Relaxed structures: ScIrAs

The amount of S in ScIrAs was varied, by putting it in place of one As atom (next to 6 Ir and 3 Sc) in cells of 27 and 18 atoms. In each cell the atoms and the lattice relaxed.

ScIrAs (P-62m), relaxed in r2SCAN:
{"group": "P-62m", "cell": {"a": 6.51, "c": 4.023}, "sites": [["As", "1b", 0, 0, 0.5], ["As", "2c", "1/3", "2/3", 0], ["Ir", "3f", 0, 0.2467, 0], ["Sc", "3g", 0, 0.5776, 0.5]]}

ScIrAs (P-62m), relaxed in PBEsol:
{"group": "P-62m", "cell": {"a": 6.476, "c": 3.993}, "sites": [["As", "1b", 0, 0, 0.5], ["As", "2c", "1/3", "2/3", 0], ["Ir", "3f", 0, 0.2464, 0], ["Sc", "3g", 0, 0.5776, 0.5]]}

ScIrAs (P-62m), relaxed in r2SCAN+rVV10:
{"group": "P-62m", "cell": {"a": 6.493, "c": 4.008}, "sites": [["As", "1b", 0, 0, 0.5], ["As", "2c", "1/3", "2/3", 0], ["Ir", "3f", 0, 0.2466, 0], ["Sc", "3g", 0, 0.5776, 0.5]]}

S substituting for As (next to 6 Ir and 3 Sc) in ScIrAs (P-62m), 11.1% S, relaxed in r2SCAN:
27
Lattice="-3.2406 5.6464 4.0528 -3.2406 -5.6464 4.0528 6.4818 0 4.0533" pbc="T T T"
Sc -1.362 -2.38 1.982
Sc 2.766 -0.001 1.979
Sc -1.362 2.377 1.982
As -0.03 -0.001 2.156
Ir 0.84 -1.397 4.129
Ir -1.586 -0.001 4.128
Ir 0.84 1.395 4.129
Ir 4.947 -0.001 4.173
Ir -2.396 -4.249 4.261
Ir -2.396 4.246 4.261
Sc 1.991 -3.331 6.029
Sc -1.344 -2.384 6.02
Sc 2.74 -0.001 6.018
Sc -1.344 2.381 6.02
Sc 1.991 3.328 6.029
Sc -4.262 -0.001 6.051
As -0.037 -0.001 6.087
As 0.04 -3.76 8.03
As -3.208 -1.874 7.995
Ir 0.84 -1.398 7.993
Ir 0.84 1.395 7.993
As -3.208 1.871 7.995
As 0.04 3.757 8.03
As 3.263 -1.87 8.057
As 3.263 1.867 8.057
Ir -1.545 -0.001 8.182
S -0.378 -0.001 10.202

S substituting for As (next to 6 Ir and 3 Sc) in ScIrAs (P-62m), 11.1% S, relaxed in PBEsol:
27
Lattice="-3.2211 5.6083 4.0117 -3.2211 -5.6083 4.0117 6.4424 0 4.0117" pbc="T T T"
Sc -1.361 -2.372 2.002
Sc 2.743 -0.001 1.995
Sc -1.361 2.369 2.002
As -0.035 -0.001 2.079
As -3.216 -1.861 4.011
Ir 0.824 -1.384 4.034
Ir -1.582 -0.001 4.046
Ir 4.909 -0.001 4.035
Ir 0.824 1.381 4.034
As -3.216 1.858 4.011
Ir -2.398 -4.224 4.145
Ir -2.398 4.222 4.145
Sc 1.963 -3.322 5.998
Sc -1.345 -2.374 5.988
Sc -4.114 -0.001 6.008
As -0.028 -0.001 5.994
Sc 2.729 -0.001 5.985
Sc -1.345 2.372 5.988
Sc 1.963 3.319 5.998
Ir 0.819 -1.385 7.906
Ir 0.819 1.383 7.906
As 0.035 -3.732 8
As -3.193 -1.862 7.97
As -3.193 1.859 7.97
As 0.035 3.729 8
Ir -1.551 -0.001 8.057
S -0.277 -0.001 10.034

S substituting for As (next to 6 Ir and 3 Sc) in ScIrAs (P-62m), 11.1% S, relaxed in r2SCAN+rVV10:
27
Lattice="-3.2312 5.631 4.0357 -3.2312 -5.631 4.0357 6.4642 0 4.0372" pbc="T T T"
Sc -1.361 -2.376 1.978
Sc 2.755 -0.001 1.976
Sc -1.361 2.373 1.978
As -0.032 -0.001 2.141
Ir 0.835 -1.393 4.105
Ir -1.586 -0.001 4.115
Ir 4.931 -0.001 4.149
Ir 0.835 1.39 4.105
Ir -2.391 -4.237 4.231
Ir -2.391 4.234 4.231
Sc 1.981 -3.324 6.008
Sc -1.341 -2.379 5.997
Sc -4.214 -0.001 6.027
Sc 2.734 -0.001 5.997
Sc -1.341 2.376 5.997
Sc 1.981 3.321 6.008
As -0.034 -0.001 6.06
As 0.039 -3.75 8
As -3.199 -1.869 7.966
As 3.252 -1.866 8.027
Ir 0.835 -1.394 7.965
Ir 0.835 1.391 7.965
As -3.199 1.866 7.966
As 3.252 1.863 8.027
As 0.039 3.747 8
Ir -1.543 -0.001 8.144
S -0.353 -0.001 10.153

S substituting for As (next to 6 Ir and 3 Sc) in ScIrAs (P-62m), 16.7% S, relaxed in r2SCAN:
18
Lattice="-6.5539 -0.0001 0 3.277 5.5746 0 0 0 -8.0972" pbc="T T T"
Ir 0.736 1.381 -8.037
Ir -2.541 4.205 -8.037
Ir -1.685 0.006 -7.907
As -6.544 0.006 -6.056
Sc -3.8 0.006 -6.056
Sc -1.48 2.408 -6.056
Sc 1.797 3.178 -6.056
Ir -1.685 0.006 -4.206
Ir 0.736 1.381 -4.076
Ir -2.541 4.205 -4.076
As -3.342 1.87 -3.977
As -0.065 3.716 -3.977
S -6.204 0.005 -2.008
Sc -3.824 0.006 -2.008
Sc -1.259 2.024 -2.008
Sc 2.017 3.562 -2.008
As -3.342 1.87 -0.038
As -0.065 3.716 -0.038

S substituting for As (next to 6 Ir and 3 Sc) in ScIrAs (P-62m), 16.7% S, relaxed in PBEsol:
18
Lattice="-6.4885 0 0 3.2443 5.5503 0 0 0 -8.0272" pbc="T T T"
Ir 0.744 1.372 -7.991
Ir -2.501 4.19 -7.992
Ir -1.654 0.006 -7.87
As -6.473 0.006 -6.004
Sc -3.749 0.006 -6.004
Sc -1.448 2.392 -6.004
Sc 1.796 3.17 -6.004
Ir -1.654 0.006 -4.138
Ir 0.744 1.372 -4.017
Ir -2.501 4.19 -4.016
As -3.296 1.859 -3.945
As -0.052 3.703 -3.946
S -6.234 0.005 -1.99
Sc -3.828 0.006 -1.99
Sc -1.275 2.087 -1.99
Sc 1.969 3.475 -1.99
As -3.296 1.859 -0.035
As -0.052 3.703 -0.035

S substituting for As (next to 6 Ir and 3 Sc) in ScIrAs (P-62m), 16.7% S, relaxed in r2SCAN+rVV10:
{"group": "Amm2", "cell": {"a": 8.066, "b": 11.117, "c": 6.534}, "sites": [["As", "2b", 0.5, 0, 0.9989], ["As", "8f", 0.2434, 0.1672, 0.5102], ["Ir", "4c", 0.2709, 0, 0.2572], ["Ir", "8f", 0.2547, 0.1233, 0.8877], ["S", "2a", 0, 0, 0.9489], ["Sc", "2a", 0, 0, 0.5845], ["Sc", "2b", 0.5, 0, 0.5804], ["Sc", "4d", 0, 0.1821, 0.1937], ["Sc", "4e", 0.5, 0.2153, 0.226]]}
